Orthorhombic ZrNb2C from first principles

This crystal was modelled from ZrTa2C (Cmmm) by replacing Ta by Nb.

How was it computed?
Structure relaxed by r2SCAN in our DFT code. Relaxed separately: PBEsol (our DFT code).

Computing times, on virtual CPUs of a shared AMD EPYC server
Method | k-points | One run
r2SCAN (our DFT code) | 10×10×13 | 56 s on 1 CPU
PBEsol (our DFT code) | 10×10×13 | 36 s on 1 CPU
r2SCAN+SOC (our DFT code) | 10×10×13 | 1.7 min on 1 CPU
HSE06 (our DFT code) | 8×8×11 | 35 s on 4 CPUs
HSEsol (our DFT code) | 8×8×11 | 33 s on 4 CPUs
RPA@r2SCAN (VASP) | n/a | not given
PBEsol+DMFT (w2dynamics) | 14×10×10 | not given
One run is the wall time to compute the 4-atom cell from scratch, at fixed geometry with those k-points, plus any analysis of its bands, orbitals and charges, which differs between methods. The RPA's time for a cell covers about twenty starts of its program, on the primitive cell and several k-meshes, which count as one run. DMFT's k-points and times are for primitive cells, which can have fewer atoms, and one run covers its bands and all the iterations of its loop.

The formation energy's elemental references include diamond-cubic C. The plasma energy is the unscreened one, from the bands' slopes on the Fermi surface, which was sampled on a fine grid of its own, and not on the k-mesh. It is not the plasmon's energy, which is shifted by transitions between bands. Among metals that have been measured, Drude fits to optical data mostly come within 10% of such values for simple and noble metals. They are up to about 40% lower for transition metals and their compounds, and lower still for strongly correlated ones. The mean over directions is a root mean square. The product ρλ of resistivity and mean free path follows from the Fermi surface alone, which was sampled on a fine grid of its own, and not on the k-mesh. It assumes one mean free path λ for all electrons, and gives neither ρ nor λ by itself. The smaller it is, the less resistivity a thin film's or wire's surfaces add. As a guide to real films it is rough: among metals that have been measured, fits to resistivity against thickness match it for some, and are larger for most, at times tenfold. The mean over directions is a harmonic one.

Where are the atoms?
The crystal is orthorhombic, Cmmm (No. 65), with a = 4.794 Å, b = 8.799 Å, c = 3.104 Å. Its sites are C 2b (0, 1/2, 0); Zr 2a (0, 0, 0); Nb 4j (0, 0.330, 1/2).

What does the calculation predict?
Property | Method and value
Formation energy (eV/atom) | r2SCAN gives −0.472, PBEsol gives −0.413
Volume per atom (Å³) | r2SCAN gives 16.37, PBEsol gives 15.88
Drude plasma energy (mean over directions), in eV | r2SCAN gives 3.97, PBEsol gives 3.95
Resistivity times mean free path, ρλ (mean over directions), in 10⁻¹⁶ Ω m² | r2SCAN gives 14.6, PBEsol gives 14.2

It has no band gap in r2SCAN, and the states at the Fermi level are mainly Nb d and Zr d. It has none in HSE06 or HSEsol either. Dynamical mean-field theory (PBEsol+DMFT in w2dynamics; U = 3 eV and J = 0.48 eV on Nb d) describes the paramagnet at 600 K. Such results depend on U and J. The paramagnet is a Fermi liquid. It has a mass enhancement of 1.0 and no large unscreened d moment.

What is known of its stability?
At 0 K, PBEsol finds it unstable against strain. The RPA's numerical error is about 5 meV per atom in a crystal with a clear gap and 15 in one without, or at times three times that, so it doesn't resolve smaller differences. In RPA@r2SCAN (VASP), at the r2SCAN geometry, this crystal's formation energy from the elements is −0.431 eV/atom.